Relaxed structures: Al6As5Sb

One point defect at a time was put into Al6As5Sb: Al vacancy (site 2 of 6); As vacancy (site 2 of 5); Sb-on-As antisite (site 5 of 5). The perfect cell has 24 atoms. Its lattice was held, and the atoms relaxed.

Al6As5Sb (Pm), relaxed in r2SCAN+D3(BJ):
{"group": "Pm", "cell": {"a": 7.022, "b": 4.057, "c": 9.933, "beta": 90.04}, "sites": [["Al", "1a", 0.0001, 0, 0.0151], ["Al", "1a", 0.3478, 0, 0.6626], ["Al", "1a", 0.6644, 0, 0.3291], ["Al", "1b", 0.1692, 0.5, 0.3376], ["Al", "1b", 0.5002, 0.5, 0.9995], ["Al", "1b", 0.8179, 0.5, 0.6558], ["As", "1a", 0.3366, 0, 0.4164], ["As", "1a", 0.6631, 0, 0.0827], ["As", "1b", 0.1705, 0.5, 0.0904], ["As", "1b", 0.499, 0.5, 0.7504], ["As", "1b", 0.8306, 0.5, 0.4089], ["Sb", "1a", 0.0006, 0, 0.7515]]}

A neutral Al vacancy (site 2 of 6) in Al6As5Sb (Pm), 24-atom cell, spin-polarized, relaxed in r2SCAN:
23
Lattice="-7.0548 -4.0753 0.0025 7.0548 -4.0753 -0.0025 -0.0035 4.0753 9.978" pbc="T T T"
Al -3.506 -6.113 0.028
As -3.542 -2.038 2.306
Sb -0.047 -4.085 2.477
As 3.552 -2.038 2.517
Sb -0.047 0.009 2.477
Al 4.522 -4.156 3.374
Al -2.533 -3.995 3.377
Al -5.668 -2.038 3.443
Al 1.306 -2.038 3.47
As -2.378 -4.069 5.832
As -2.378 -0.006 5.832
As -5.866 -2.038 5.878
As 1.197 -2.038 5.92
Al -1.2 -2.038 6.63
Al 5.856 -2.038 6.605
Al -4.684 -0.013 6.73
Al 2.37 0.013 6.728
As -1.188 -2.038 9.095
As -1.195 2.038 9.051
As -4.664 -0.026 9.166
As 2.39 0.026 9.163
Al 0.011 -4.088 9.808
Al 0.011 0.013 9.808

A neutral Al vacancy (site 2 of 6) in Al6As5Sb (Pm), 24-atom cell, spin-polarized, relaxed in PBEsol:
23
Lattice="-7.0449 -4.0722 0.0036 7.0449 -4.0722 -0.0036 -0.005 4.0722 9.9652" pbc="T T T"
As -3.539 -2.036 2.203
Sb -0.052 -4.098 2.461
As 3.542 -2.036 2.483
Sb -0.052 0.026 2.461
Al 4.489 -4.163 3.358
Al -2.556 -3.982 3.362
Al -5.627 -2.036 3.462
Al 1.297 -2.036 3.465
As -2.384 -4.067 5.818
As -2.384 -0.005 5.818
As -5.848 -2.036 5.909
As 1.191 -2.036 5.915
Al -1.205 -2.036 6.623
Al 5.84 -2.036 6.607
Al -4.679 0 6.765
Al 2.366 0 6.761
As -1.2 -2.036 9.088
As -1.248 2.036 9.07
As 2.45 -0.099 9.204
As -4.595 0.099 9.208
Al 0.034 -4.087 9.764
Al 0.034 0.015 9.764
Al 3.49 2.036 9.943

A neutral Al vacancy (site 2 of 6) in Al6As5Sb (Pm), 24-atom cell, spin-polarized, relaxed in r2SCAN+D3(BJ):
23
Lattice="-7.0221 -4.0566 0.0026 7.0221 -4.0566 -0.0026 -0.0037 4.0566 9.9325" pbc="T T T"
Al 3.52 -2.028 0.013
As -3.527 -2.028 2.262
Sb -0.048 -4.07 2.462
As 3.534 -2.028 2.497
Sb -0.048 0.013 2.462
Al 4.493 -4.139 3.353
Al -2.529 -3.974 3.355
Al -5.632 -2.028 3.436
Al 1.298 -2.028 3.457
As -2.369 -4.05 5.801
As -2.369 -0.006 5.801
As -5.834 -2.028 5.865
As 1.191 -2.028 5.895
Al -1.196 -2.028 6.598
Al 5.827 -2.028 6.577
Al -4.66 -0.007 6.713
Al 2.362 0.007 6.711
As -1.212 2.028 9.019
As -1.187 -2.028 9.053
As -4.623 0.012 9.142
As 2.399 -0.012 9.139
Al 0.016 -4.069 9.754
Al 0.016 0.013 9.754

A neutral As vacancy (site 2 of 5) in Al6As5Sb (Pm), 24-atom cell, spin-polarized, relaxed in r2SCAN:
23
Lattice="-7.0548 -4.0753 0.0025 7.0548 -4.0753 -0.0025 -0.0035 4.0753 9.978" pbc="T T T"
Al -3.421 -6.025 0.028
Al -3.421 -2.125 0.028
Sb 0.069 -4.075 2.326
As -3.505 -2.042 2.5
As 3.55 -2.034 2.498
Sb 0.012 0 2.489
Al -2.404 -4.075 3.379
Al 4.618 -4.075 3.37
Al -5.769 -2.026 3.443
Al 1.286 -2.049 3.441
As -2.404 0 5.828
As -2.577 -4.075 5.903
As -5.923 -2.034 5.924
As 1.132 -2.042 5.921
Al -1.269 -2.089 6.594
Al 5.785 -1.986 6.591
Al 2.326 -4.075 6.666
Al 2.116 0 7.04
As -1.157 -2.026 9.052
As -4.682 0 9.134
As -1.157 2.026 9.052
Al 0.28 0 9.52
Al -0.011 -4.075 9.838

A neutral As vacancy (site 2 of 5) in Al6As5Sb (Pm), 24-atom cell, spin-polarized, relaxed in PBEsol:
23
Lattice="-7.0449 -4.0722 0.0036 7.0449 -4.0722 -0.0036 -0.005 4.0722 9.9652" pbc="T T T"
Al -3.431 -6.039 0.013
Al -3.431 -2.105 0.013
Sb 0.07 -4.072 2.322
As -3.504 -2.038 2.489
As 3.541 -2.034 2.485
Sb 0.01 0 2.483
Al -2.403 -4.072 3.367
Al 4.608 -4.072 3.363
Al -5.762 -2.027 3.447
Al 1.283 -2.045 3.443
As -2.399 0 5.82
As -2.586 -4.072 5.894
As -5.91 -2.043 5.93
As 1.135 -2.029 5.926
Al -1.268 -2.089 6.583
Al 5.777 -1.983 6.58
Al 2.321 -4.072 6.654
Al 2.128 0 7.065
As -1.155 -2.013 9.042
As -1.155 2.013 9.042
As -4.681 0 9.12
Al 0.305 0 9.512
Al -0.019 -4.072 9.819

A neutral As vacancy (site 2 of 5) in Al6As5Sb (Pm), 24-atom cell, spin-polarized, relaxed in r2SCAN+D3(BJ):
23
Lattice="-7.0221 -4.0566 0.0026 7.0221 -4.0566 -0.0026 -0.0037 4.0566 9.9325" pbc="T T T"
Al -3.416 -6.017 0.017
Al -3.416 -2.096 0.017
Sb 0.07 -4.057 2.318
As -3.49 -2.03 2.481
As 3.532 -2.027 2.479
Sb 0.011 0 2.476
Al -2.396 -4.057 3.358
Al 4.594 -4.057 3.354
Al -5.739 -2.02 3.433
Al 1.283 -2.037 3.431
As -2.392 0 5.801
As -2.568 -4.057 5.874
As -5.891 -2.03 5.904
As 1.131 -2.027 5.901
Al 2.315 -4.057 6.636
Al -1.262 -2.079 6.561
Al 5.76 -1.977 6.559
Al 2.115 0 7.03
As -1.154 -2.015 9.01
As -1.154 2.015 9.01
As -4.659 0 9.093
Al 0.281 0 9.484
Al -0.01 -4.057 9.789

A neutral Sb-on-As antisite (site 5 of 5) in Al6As5Sb (Pm), 24-atom cell, relaxed in r2SCAN:
24
Lattice="-7.0548 -4.0753 0.0025 7.0548 -4.0753 -0.0025 -0.0035 4.0753 9.978" pbc="T T T"
Sb -0.004 -4.069 2.475
Sb -3.52 -2.038 2.481
As 3.523 -2.038 2.483
Sb -0.004 -0.006 2.475
Al -2.407 -4.17 3.42
Al 4.648 -3.98 3.417
Al 1.28 -2.038 3.435
Al -5.88 -2.038 3.485
As -2.364 -4.093 5.861
As -5.881 -2.038 5.915
As 1.194 -2.038 5.891
As -2.364 0.018 5.861
Al -1.191 -2.038 6.607
Al 5.872 -2.038 6.652
Al -4.696 -0.007 6.675
Al 2.359 0.007 6.672
As -1.204 -2.038 9.072
As -4.693 -0.019 9.119
As 2.362 0.019 9.116
As -1.181 2.038 9.087
Al -0.003 -4.066 9.83
Al 3.519 -2.038 9.841
Al -0.003 -0.009 9.83
Al -3.526 -2.038 9.973

A neutral Sb-on-As antisite (site 5 of 5) in Al6As5Sb (Pm), 24-atom cell, relaxed in PBEsol:
24
Lattice="-7.0449 -4.0722 0.0036 7.0449 -4.0722 -0.0036 -0.005 4.0722 9.9652" pbc="T T T"
Sb -0.004 -4.065 2.47
Sb -3.515 -2.036 2.477
As 3.517 -2.036 2.475
Sb -0.004 -0.007 2.47
Al -2.404 -4.168 3.415
Al 4.641 -3.977 3.412
Al 1.278 -2.036 3.433
Al -5.873 -2.036 3.481
As -2.361 -4.09 5.855
As -5.874 -2.036 5.911
As 1.192 -2.036 5.888
As -2.361 0.018 5.855
Al -1.191 -2.036 6.595
Al 5.863 -2.036 6.643
Al -4.69 -0.008 6.667
Al 2.355 0.008 6.663
As -1.205 -2.036 9.058
As -4.687 -0.02 9.11
As 2.358 0.02 9.106
As -1.18 2.036 9.079
Al -0.005 -4.062 9.816
Al 3.512 -2.036 9.828
Al -0.005 -0.01 9.816
Al -3.522 -2.036 9.961

A neutral Sb-on-As antisite (site 5 of 5) in Al6As5Sb (Pm), 24-atom cell, relaxed in r2SCAN+D3(BJ):
24
Lattice="-7.0221 -4.0566 0.0026 7.0221 -4.0566 -0.0026 -0.0037 4.0566 9.9325" pbc="T T T"
Sb -0.004 -4.05 2.462
Sb -3.503 -2.028 2.468
As 3.506 -2.028 2.469
Sb -0.004 -0.007 2.462
Al -2.396 -4.152 3.405
Al 4.626 -3.961 3.402
Al 1.275 -2.028 3.421
Al -5.852 -2.028 3.471
As -2.353 -4.074 5.836
As -2.353 0.017 5.836
As -5.854 -2.028 5.891
As 1.188 -2.028 5.867
Al -1.186 -2.028 6.576
Al 5.844 -2.028 6.621
Al -4.674 -0.007 6.645
Al 2.348 0.007 6.642
As -1.199 -2.028 9.03
As -1.175 2.028 9.046
As -4.671 -0.019 9.078
As 2.351 0.019 9.076
Al -0.003 -4.047 9.783
Al 3.503 -2.028 9.795
Al -0.003 -0.01 9.783
Al -3.51 -2.028 9.928
